Ti5MoN6 (P-3m1)

This crystal was built from Ti5NbN6 (P-3m1; itself made from TiN by substitution) by replacing Nb by Mo.

We optimised the atoms and lattice with plane-wave r2SCAN in our DFT code, keeping the symmetry. For comparison we relaxed it with the hybrid HSE06 (our DFT code) and PBEsol (our DFT code).

Computing times, on virtual CPUs of a shared AMD EPYC server
Method | k-points | One run
r2SCAN (our DFT code) | 12×12×2 | 41 s on 1 CPU
r2SCAN (VASP) | 12×12×2 | not given
PBEsol (our DFT code) | 12×12×2 | 32 s on 1 CPU
r2SCAN+SOC (our DFT code) | 12×12×2 | 96 s on 2 CPUs
HSE06 (our DFT code) | 11×11×2 | 50 s on 4 CPUs
HISS (our DFT code) | 11×11×2 | 58 s on 4 CPUs
One run is the wall time to compute the 12-atom cell from scratch, at fixed geometry with those k-points, plus any analysis of its bands, orbitals and charges, which differs between methods.

A machine-learned potential finds that this structure, once disturbed, distorts and gains at least 12 meV per atom. HSE06 tends to make a metal's bands too wide and its moments too large, so a GGA is often nearer to measurement. The density of states is a broadened average over interpolated bands, and can be 20% or more from the value at the Fermi level itself.

The crystal is trigonal (P-3m1). Its primitive cell in POSCAR format:
Ti5MoN6
1.0
2.9885 0 0
-1.4943 2.5881 0
0 0 14.8419
N Ti Mo
6 5 1
Direct
0 0 0.752
0.3333 0.6667 0.9178
0.6667 0.3333 0.0822
0 0 0.248
0.3333 0.6667 0.4097
0.6667 0.3333 0.5903
0.3333 0.6667 0.6709
0.6667 0.3333 0.8354
0 0 0
0.3333 0.6667 0.1646
0.6667 0.3333 0.3291
0 0 0.5

Property | Method and value
Formation energy (eV/atom) | r2SCAN gives −1.661, HSE06 gives −1.544, PBEsol gives −1.659
Volume per atom (Å³) | r2SCAN gives 9.57, HSE06 gives 9.38, PBEsol gives 9.37
Bulk modulus (GPa) | PBEsol gives 311
Density of states within 0.4 eV of E_F (states/eV per atom) | r2SCAN gives 0.46, HSE06 gives 0.37, PBEsol gives 0.46

It has no band gap in r2SCAN, and the states at the Fermi level are mainly Ti d. It has none in HSE06 or HISS either.

At 0 K, PBEsol finds no imaginary vibration at the zone centre, though the machine-learned potential SevenNet-l3i5 finds it unstable, with imaginary vibration at the zone centre (down to 94i cm⁻¹).